Relaxed structures: NiAl

Hydrostatic pressure was applied to NiAl. The atoms and the lattice relaxed at each pressure.

NiAl (Pm-3m), at 2 GPa, relaxed in PBEsol (VASP):
{"group": "Pm-3m", "cell": {"a": 2.852}, "sites": [["Al", "1b", 0.5, 0.5, 0.5], ["Ni", "1a", 0, 0, 0]]}

NiAl (Pm-3m), at 2 GPa, relaxed in PBE (Quantum ESPRESSO):
{"group": "Pm-3m", "cell": {"a": 2.882}, "sites": [["Al", "1b", 0.5, 0.5, 0.5], ["Ni", "1a", 0, 0, 0]]}

NiAl (Pm-3m), at 2 GPa, relaxed in LDA (CP2K):
{"group": "Pm-3m", "cell": {"a": 2.814}, "sites": [["Al", "1b", 0.5, 0.5, 0.5], ["Ni", "1a", 0, 0, 0]]}

NiAl (Pm-3m), at 4 GPa, relaxed in PBEsol (VASP):
{"group": "Pm-3m", "cell": {"a": 2.842}, "sites": [["Al", "1b", 0.5, 0.5, 0.5], ["Ni", "1a", 0, 0, 0]]}

NiAl (Pm-3m), at 4 GPa, relaxed in PBE (Quantum ESPRESSO):
{"group": "Pm-3m", "cell": {"a": 2.871}, "sites": [["Al", "1b", 0.5, 0.5, 0.5], ["Ni", "1a", 0, 0, 0]]}

NiAl (Pm-3m), at 4 GPa, relaxed in LDA (CP2K):
{"group": "Pm-3m", "cell": {"a": 2.804}, "sites": [["Al", "1b", 0.5, 0.5, 0.5], ["Ni", "1a", 0, 0, 0]]}

NiAl (Pm-3m), at 8 GPa, relaxed in PBEsol (VASP):
{"group": "Pm-3m", "cell": {"a": 2.823}, "sites": [["Al", "1b", 0.5, 0.5, 0.5], ["Ni", "1a", 0, 0, 0]]}

NiAl (Pm-3m), at 8 GPa, relaxed in PBE (Quantum ESPRESSO):
{"group": "Pm-3m", "cell": {"a": 2.851}, "sites": [["Al", "1b", 0.5, 0.5, 0.5], ["Ni", "1a", 0, 0, 0]]}

NiAl (Pm-3m), at 8 GPa, relaxed in r2SCAN+rVV10 (VASP):
{"group": "Pm-3m", "cell": {"a": 2.818}, "sites": [["Al", "1b", 0.5, 0.5, 0.5], ["Ni", "1a", 0, 0, 0]]}

NiAl (Pm-3m), at 8 GPa, relaxed in LDA (CP2K):
{"group": "Pm-3m", "cell": {"a": 2.787}, "sites": [["Al", "1b", 0.5, 0.5, 0.5], ["Ni", "1a", 0, 0, 0]]}
